Relaxed structures: CdTlN3O6

The amount of Se in CdTlN3O6 was varied, by putting it in place of one O atom (site 1 of 2) in cells of 44, 22 and 11 atoms. In each cell the atoms and the lattice relaxed.

CdTlN3O6 (R3), relaxed in r2SCAN+SOC:
{"group": "R3", "cell": {"a": 7.612, "c": 9.145}, "sites": [["Cd", "3a", 0, 0, 0.5163], ["N", "9b", 0.0552, 0.5523, 0.0053], ["O", "9b", 0.0431, 0.4456, 0.8987], ["O", "9b", 0.1002, 0.6677, 0.3642], ["Tl", "3a", 0, 0, 0.9935]]}

CdTlN3O6 (R3), relaxed in r2SCANh:
{"group": "R3", "cell": {"a": 7.602, "c": 9.148}, "sites": [["Cd", "3a", 0, 0, 0.5165], ["N", "9b", 0.0546, 0.5509, 0.0056], ["O", "9b", 0.0434, 0.4452, 0.8996], ["O", "9b", 0.1012, 0.669, 0.3637], ["Tl", "3a", 0, 0, 0.9912]]}

Se substituting for O (site 1 of 2) in CdTlN3O6 (R3), 4.17% Se, relaxed in HSE06:
44
Lattice="-0.0966 0.0106 9.4016 -0.0533 8.9847 3.1437 -7.8924 4.5061 -3.048" pbc="T T T"
O -6.916 6.249 -0.177
N -5.355 3.113 -0.004
N -2.282 3.321 -0.04
N -7.712 7.157 0.037
N -6.302 10.041 0.009
Tl -3.932 6.748 0.119
O -1.852 2.699 0.927
O -4.957 3.786 0.905
O -5.894 9.406 0.975
O -3.069 5.234 2.868
O -5.834 6.655 2.928
O -3.146 8.312 2.914
Se -7.223 11.916 2.892
N -1.856 5.281 3.132
N -6.377 5.559 3.134
N -3.822 9.334 3.113
O -0.621 2.468 4.02
O -5.967 4.92 4.098
O -1.554 5.908 4.146
O -4.601 9.291 4.062
Cd -0.193 0.115 4.624
Cd -4.026 6.736 4.573
O -3.216 3.829 6.045
O -7.033 7.507 6.087
O -2.181 8.987 6.135
N -3.906 4.85 6.226
O -7.177 10.659 6.181
Tl -7.966 4.599 6.315
N -5.804 7.609 6.254
N -2.648 7.846 6.289
Tl -0.133 4.28 6.366
Tl -4.065 11.166 6.447
N -7.893 11.641 6.413
O -1.502 1.536 7.181
O -4.654 4.834 7.195
O -5.45 8.304 7.203
O -2.244 7.218 7.264
Cd -3.975 2.25 7.709
O -1.87 4.448 9.161
O -3.117 9.709 9.187
O -5.85 11.146 9.199
N -1.899 9.831 9.367
O -0.752 7.033 10.434
Cd -0.125 4.527 10.851

Se substituting for O (site 1 of 2) in CdTlN3O6 (R3), 4.17% Se, relaxed in r2SCAN+SOC:
44
Lattice="-0.0745 0.0235 9.2429 -0.0413 8.8491 3.1031 -7.774 4.428 -3.0077" pbc="T T T"
O -6.792 6.113 -0.163
N -5.262 3.042 0.026
N -2.269 3.298 -0.036
N -7.571 7.056 0.047
N -6.201 9.899 -0.006
Tl -3.882 6.62 0.134
O -1.817 2.676 0.939
O -4.914 3.752 0.95
O -5.772 9.273 0.973
O -3.035 5.119 2.785
O -5.746 6.595 2.832
Se -7.115 11.678 2.794
O -3.031 8.176 2.856
N -1.813 5.169 3.065
N -6.288 5.488 3.061
N -3.715 9.205 3.076
O -0.619 2.462 3.991
O -5.854 4.859 4.04
O -4.507 9.136 4.029
O -1.523 5.811 4.089
Cd -0.181 0.1 4.524
Cd -3.962 6.633 4.491
O -3.093 3.773 5.913
O -6.945 7.35 5.954
O -2.139 8.899 6.027
O -6.983 10.497 6.038
N -3.796 4.796 6.122
N -5.704 7.451 6.143
N -2.616 7.749 6.197
Tl -0.137 4.194 6.273
Tl -3.978 11.034 6.337
N -7.705 11.489 6.278
O -1.48 1.514 7.085
O -4.549 4.747 7.103
O -5.367 8.163 7.101
O -2.191 7.123 7.182
Cd -3.897 2.228 7.577
Cd -7.858 8.9 7.659
O -1.831 4.448 8.991
O -3.082 9.533 9.025
O -5.736 11.034 9.012
Tl -0.081 0.103 9.19
N -1.854 9.649 9.223
O -0.697 6.947 10.264

Se substituting for O (site 1 of 2) in CdTlN3O6 (R3), 4.17% Se, relaxed in r2SCANh:
44
Lattice="-0.075 0.018 9.2441 -0.0446 8.8455 3.0982 -7.7657 4.4316 -3.0102" pbc="T T T"
O -6.791 6.123 -0.171
N -5.253 3.053 0.018
N -2.261 3.288 -0.043
N -7.572 7.054 0.04
N -6.196 9.896 -0.012
Tl -3.871 6.624 0.141
O -1.817 2.668 0.927
O -4.895 3.757 0.933
O -5.771 9.268 0.959
O -3.028 5.124 2.794
O -5.736 6.585 2.839
Se -7.093 11.677 2.806
O -3.039 8.172 2.851
N -1.811 5.178 3.065
N -6.277 5.483 3.059
N -3.721 9.196 3.065
O -0.618 2.453 3.985
O -5.85 4.854 4.031
O -4.507 9.133 4.013
O -1.516 5.814 4.082
Cd -0.179 0.1 4.526
Cd -3.956 6.631 4.489
O -3.099 3.77 5.916
O -6.933 7.359 5.961
O -2.133 8.888 6.024
O -6.994 10.495 6.047
N -3.798 4.79 6.115
N -5.699 7.461 6.141
N -2.605 7.743 6.189
Tl -0.14 4.179 6.29
Tl -3.993 11.033 6.342
N -7.716 11.481 6.281
O -1.479 1.508 7.077
O -4.548 4.749 7.089
O -5.356 8.165 7.092
O -2.19 7.119 7.169
Cd -3.896 2.223 7.57
Cd -7.856 8.899 7.658
O -1.83 4.429 8.994
O -3.079 9.53 9.019
O -5.734 11.019 9.012
Tl -0.081 0.105 9.203
N -1.859 9.65 9.213
O -0.712 6.94 10.263

Se substituting for O (site 1 of 2) in CdTlN3O6 (R3), 8.33% Se, relaxed in HSE06:
22
Lattice="-0.1328 4.4652 6.2896 3.9579 -2.2748 6.2346 4.2517 2.2915 -6.4179" pbc="T T T"
Cd 4.167 2.25 -1.871
N 4.354 0.368 -0.219
N 5.662 3.357 -0.177
N 2.63 3.077 -0.119
Tl 4.002 6.547 0.027
O 3.626 0.215 0.777
O 6.098 2.695 0.764
O 3.048 3.755 0.78
O 5.055 5.27 2.734
O 6.264 -0.159 2.777
O 0.631 1.629 2.978
Tl 4.351 2.245 3.074
O 7.344 2.583 3.926
O 2.039 4.793 3.926
O 2.491 -0.66 4.004
O 4.987 3.91 5.806
Se 4.762 0.618 5.933
O 1.861 2.216 6.122
Cd 3.763 2.349 7.743
N 5.572 3.203 9.248
N 2.027 3.131 9.329
N 3.894 0.358 9.407

Se substituting for O (site 1 of 2) in CdTlN3O6 (R3), 8.33% Se, relaxed in PBEsol:
22
Lattice="-0.1186 4.3693 6.1495 3.9026 -2.2187 6.0982 4.1984 2.2538 -6.2747" pbc="T T T"
Cd 4.109 2.21 -1.816
N 4.322 0.38 -0.191
N 5.559 3.336 -0.153
N 2.602 2.991 -0.117
Tl 3.897 6.402 0.036
O 3.588 0.274 0.82
O 6.037 2.665 0.785
O 2.99 3.687 0.804
O 6.185 -0.098 2.632
O 4.978 5.133 2.619
O 0.703 1.599 2.878
Tl 4.33 2.217 2.959
O 7.273 2.545 3.855
O 2.048 4.728 3.865
O 2.414 -0.687 3.99
Se 4.669 0.559 5.738
O 4.926 3.771 5.694
O 1.821 2.24 5.981
Cd 3.739 2.282 7.573
N 5.515 3.158 9.011
N 2.008 3.023 9.132
N 3.899 0.385 9.194

Se substituting for O (site 1 of 2) in CdTlN3O6 (R3), 8.33% Se, relaxed in r2SCAN:
22
Lattice="-0.113 4.4144 6.1735 3.9046 -2.2307 6.1179 4.1532 2.2438 -6.2728" pbc="T T T"
Cd 4.094 2.215 -1.827
N 4.263 0.381 -0.134
N 2.585 3.013 -0.118
N 5.543 3.348 -0.135
Tl 3.87 6.402 0.069
O 5.973 2.717 0.847
O 2.956 3.733 0.797
O 3.525 0.284 0.872
O 6.171 -0.091 2.639
O 4.929 5.159 2.636
O 0.794 1.626 2.901
Tl 4.096 2.269 2.999
O 7.283 2.509 3.87
O 2.1 4.785 3.86
O 2.392 -0.746 4.017
Se 4.678 0.54 5.755
O 4.849 3.797 5.781
O 1.873 2.252 5.969
Cd 3.741 2.302 7.59
N 5.534 3.201 9.037
N 3.964 0.386 9.224
N 2.001 3.024 9.171

Se substituting for O (site 1 of 2) in CdTlN3O6 (R3), 8.33% Se, relaxed in r2SCAN+SOC:
22
Lattice="-0.1163 4.415 6.1711 3.9076 -2.2274 6.111 4.1513 2.2334 -6.265" pbc="T T T"
Cd 4.092 2.206 -1.823
N 4.267 0.378 -0.134
N 2.583 3.003 -0.112
N 5.537 3.343 -0.13
Tl 3.877 6.401 0.064
O 2.95 3.719 0.805
O 3.526 0.28 0.871
O 5.971 2.712 0.851
O 6.174 -0.093 2.637
O 4.923 5.148 2.637
O 0.788 1.627 2.898
Tl 4.116 2.249 3
O 7.28 2.505 3.87
O 2.09 4.783 3.865
O 2.39 -0.739 4.01
Se 4.673 0.54 5.746
O 4.853 3.795 5.783
O 1.869 2.256 5.964
Cd 3.739 2.303 7.585
N 5.53 3.201 9.033
N 3.962 0.391 9.215
N 1.997 3.027 9.164

Se substituting for O (site 1 of 2) in CdTlN3O6 (R3), 8.33% Se, relaxed in r2SCANh:
22
Lattice="-0.1159 4.4147 6.1763 3.8968 -2.2328 6.12 4.1406 2.2395 -6.2746" pbc="T T T"
Cd 4.083 2.21 -1.829
N 4.248 0.374 -0.139
N 2.578 3.013 -0.119
N 5.535 3.336 -0.14
Tl 3.867 6.397 0.076
O 5.956 2.708 0.838
O 2.955 3.725 0.791
O 3.514 0.273 0.861
O 6.156 -0.102 2.655
O 4.915 5.153 2.65
O 0.77 1.626 2.908
Tl 4.084 2.264 3.005
O 7.253 2.511 3.869
O 2.084 4.781 3.861
O 2.394 -0.733 4.002
Se 4.674 0.545 5.767
O 4.838 3.802 5.785
O 1.872 2.239 5.972
Cd 3.731 2.304 7.594
N 5.515 3.198 9.048
N 3.938 0.381 9.227
N 1.995 3.032 9.172

Se substituting for O (site 1 of 2) in CdTlN3O6 (R3), 16.7% Se, relaxed in HSE06 (doubtful):
11
Lattice="0.1205 4.5464 -3.2078 4.3334 -2.3684 -3.4753 -4.1017 -2.3597 -3.1835" pbc="T T T"
Se 1.001 -1.675 -6.85
O 1.235 1.732 -6.727
O -1.926 -0.235 -6.596
O -2.042 -2.07 -5.574
O -0.45 2.355 -5.646
Cd 0.071 0.065 -5.018
N 0.266 -1.956 -3.34
N -1.497 0.893 -3.303
N 1.683 0.982 -3.325
Tl 0.348 4.266 -3.343
O -1.03 1.592 -2.447

Se substituting for O (site 1 of 2) in CdTlN3O6 (R3), 16.7% Se, relaxed in PBEsol:
11
Lattice="0.0628 4.4365 -3.1352 4.2288 -2.326 -3.3434 -4.0555 -2.2811 -3.153" pbc="T T T"
Se 0.856 -1.608 -6.806
O 1.214 1.655 -6.598
O -1.98 -0.129 -6.525
O 3.14 -0.96 -5.591
O -0.443 2.36 -5.472
O -2.066 -1.935 -5.407
Cd 0.013 0.03 -4.88
N 0.329 -1.881 -3.264
Tl 0.188 4.216 -3.328
N -1.524 0.782 -3.222
N 1.59 1 -3.231

Se substituting for O (site 1 of 2) in CdTlN3O6 (R3), 16.7% Se, relaxed in r2SCAN:
11
Lattice="0.0894 4.4629 -3.1187 4.2429 -2.3708 -3.4053 -4.0291 -2.3329 -3.1556" pbc="T T T"
Se 0.946 -1.787 -6.747
O -1.895 -0.198 -6.553
O 1.192 1.6 -6.563
O -0.458 2.361 -5.48
O -2.008 -1.993 -5.429
Cd 0.049 -0.003 -4.939
N 0.307 -1.929 -3.27
N 1.642 0.982 -3.26
Tl 0.16 4.14 -3.274
N -1.46 0.817 -3.247
O -1.018 1.565 -2.395

Se substituting for O (site 1 of 2) in CdTlN3O6 (R3), 16.7% Se, relaxed in r2SCAN+SOC:
11
Lattice="0.0853 4.4527 -3.1116 4.25 -2.3725 -3.4016 -4.0312 -2.3263 -3.152" pbc="T T T"
Se 0.947 -1.793 -6.746
O 1.183 1.591 -6.552
O -1.894 -0.196 -6.546
O -0.462 2.36 -5.469
O -2.007 -1.99 -5.421
Cd 0.048 -0.008 -4.934
N 0.306 -1.926 -3.267
N 1.642 0.979 -3.255
Tl 0.175 4.135 -3.255
N -1.463 0.809 -3.242
O -1.024 1.555 -2.388

Se substituting for O (site 1 of 2) in CdTlN3O6 (R3), 16.7% Se, relaxed in r2SCANh:
11
Lattice="0.0954 4.4636 -3.1212 4.2383 -2.3725 -3.418 -4.0153 -2.3364 -3.1542" pbc="T T T"
Se 0.96 -1.776 -6.751
O 1.194 1.61 -6.566
O -1.881 -0.21 -6.543
O -0.456 2.353 -5.495
O -1.991 -2.009 -5.447
Cd 0.059 0.004 -4.946
N 0.297 -1.933 -3.276
N -1.455 0.821 -3.25
N 1.649 0.977 -3.267
Tl 0.178 4.142 -3.279
O -1.003 1.553 -2.399
